Relaxed structures: Ta2NbB6

In Ta2NbB6, every Nb atom was replaced by Ti or Hf. Each began in the structure of Ta2NbB6, and the atoms and the lattice relaxed within its symmetry.

Ta2NbB6 (P6/mmm), relaxed in PBEsol (our DFT code):
{"group": "P6/mmm", "cell": {"a": 5.35, "c": 3.286}, "sites": [["B", "6k", 0, 0.3339, 0.5], ["Nb", "1a", 0, 0, 0], ["Ta", "2c", "1/3", "2/3", 0]]}

Ta2NbB6 (P6/mmm), relaxed in WC (GPAW):
{"group": "P6/mmm", "cell": {"a": 5.352, "c": 3.297}, "sites": [["B", "6k", 0, 0.3337, 0.5], ["Nb", "1a", 0, 0, 0], ["Ta", "2c", "1/3", "2/3", 0]]}

Ta2NbB6 (P6/mmm), relaxed in SCAN (GPAW):
{"group": "P6/mmm", "cell": {"a": 5.333, "c": 3.312}, "sites": [["B", "6k", 0, 0.334, 0.5], ["Nb", "1a", 0, 0, 0], ["Ta", "2c", "1/3", "2/3", 0]]}

Ta2NbB6 (P6/mmm), relaxed in mBEEF (VASP):
{"group": "P6/mmm", "cell": {"a": 5.313, "c": 3.312}, "sites": [["B", "6k", 0, 0.334, 0.5], ["Nb", "1a", 0, 0, 0], ["Ta", "2c", "1/3", "2/3", 0]]}

Ta2TiB6 (P6/mmm), relaxed in PBEsol (our DFT code):
{"group": "P6/mmm", "cell": {"a": 5.315, "c": 3.241}, "sites": [["B", "6k", 0, 0.3306, 0.5], ["Ta", "2c", "1/3", "2/3", 0], ["Ti", "1a", 0, 0, 0]]}

Ta2TiB6 (P6/mmm), relaxed in WC (GPAW):
{"group": "P6/mmm", "cell": {"a": 5.317, "c": 3.255}, "sites": [["B", "6k", 0, 0.3306, 0.5], ["Ta", "2c", "1/3", "2/3", 0], ["Ti", "1a", 0, 0, 0]]}

Ta2TiB6 (P6/mmm), relaxed in SCAN (GPAW):
{"group": "P6/mmm", "cell": {"a": 5.301, "c": 3.269}, "sites": [["B", "6k", 0, 0.3309, 0.5], ["Ta", "2c", "1/3", "2/3", 0], ["Ti", "1a", 0, 0, 0]]}

Ta2TiB6 (P6/mmm), relaxed in mBEEF (VASP):
{"group": "P6/mmm", "cell": {"a": 5.285, "c": 3.27}, "sites": [["B", "6k", 0, 0.3312, 0.5], ["Ta", "2c", "1/3", "2/3", 0], ["Ti", "1a", 0, 0, 0]]}

Ta2HfB6 (P6/mmm), relaxed in PBEsol (our DFT code):
{"group": "P6/mmm", "cell": {"a": 5.371, "c": 3.324}, "sites": [["B", "6k", 0, 0.3348, 0.5], ["Hf", "1a", 0, 0, 0], ["Ta", "2c", "1/3", "2/3", 0]]}

Ta2HfB6 (P6/mmm), relaxed in WC (GPAW):
{"group": "P6/mmm", "cell": {"a": 5.375, "c": 3.342}, "sites": [["B", "6k", 0, 0.335, 0.5], ["Hf", "1a", 0, 0, 0], ["Ta", "2c", "1/3", "2/3", 0]]}

Ta2HfB6 (P6/mmm), relaxed in SCAN (GPAW):
{"group": "P6/mmm", "cell": {"a": 5.352, "c": 3.352}, "sites": [["B", "6k", 0, 0.3349, 0.5], ["Hf", "1a", 0, 0, 0], ["Ta", "2c", "1/3", "2/3", 0]]}

Ta2HfB6 (P6/mmm), relaxed in mBEEF (VASP):
{"group": "P6/mmm", "cell": {"a": 5.332, "c": 3.351}, "sites": [["B", "6k", 0, 0.3347, 0.5], ["Hf", "1a", 0, 0, 0], ["Ta", "2c", "1/3", "2/3", 0]]}

Ta2HfB6 (P6/mmm), held on the lattice of Ta2NbB6, relaxed in r2SCAN (our DFT code):
{"group": "P6/mmm", "cell": {"a": 5.359, "c": 3.312}, "sites": [["B", "6k", 0, 0.3349, 0.5], ["Hf", "1a", 0, 0, 0], ["Ta", "2c", "1/3", "2/3", 0]]}

Ta2HfB6 (P6/mmm), held on the lattice of Ta2NbB6, relaxed in PBEsol (our DFT code):
{"group": "P6/mmm", "cell": {"a": 5.35, "c": 3.286}, "sites": [["B", "6k", 0, 0.3348, 0.5], ["Hf", "1a", 0, 0, 0], ["Ta", "2c", "1/3", "2/3", 0]]}

Ta2HfB6 (P6/mmm), held on the lattice of Ta2NbB6, relaxed in WC (GPAW):
{"group": "P6/mmm", "cell": {"a": 5.352, "c": 3.297}, "sites": [["B", "6k", 0, 0.3349, 0.5], ["Hf", "1a", 0, 0, 0], ["Ta", "2c", "1/3", "2/3", 0]]}

Ta2HfB6 (P6/mmm), held on the lattice of Ta2NbB6, relaxed in SCAN (GPAW):
{"group": "P6/mmm", "cell": {"a": 5.333, "c": 3.312}, "sites": [["B", "6k", 0, 0.3349, 0.5], ["Hf", "1a", 0, 0, 0], ["Ta", "2c", "1/3", "2/3", 0]]}

Ta2HfB6 (P6/mmm), held on the lattice of Ta2NbB6, relaxed in mBEEF (VASP):
{"group": "P6/mmm", "cell": {"a": 5.313, "c": 3.312}, "sites": [["B", "6k", 0, 0.3346, 0.5], ["Hf", "1a", 0, 0, 0], ["Ta", "2c", "1/3", "2/3", 0]]}
